Relaxed structures: LaAuCuGa2

Superlattices of LaAuCuGa2 and LaAuCuSn2 were built with (110) interfaces. Each has n planes of Ga and then n of Sn, and n was varied. Indices refer to the conventional cell of the ordered crystal (P4/nmm). Each stands free: its atoms and lattice relaxed, so the two kinds of layer share one in-plane lattice. The two pure crystals are given unstrained, in the same structure.

LaAuCuGa2 (P4/nmm), relaxed in PBEsol (VASP):
{"group": "P4/nmm", "origin": 2, "cell": {"a": 4.319, "c": 10.144}, "sites": [["Au", "2a", 0.25, 0.75, 0], ["Cu", "2c", 0.25, 0.25, 0.3808], ["Ga", "2b", 0.25, 0.75, 0.5], ["Ga", "2c", 0.25, 0.25, 0.1461], ["La", "2c", 0.25, 0.25, 0.7432]]}
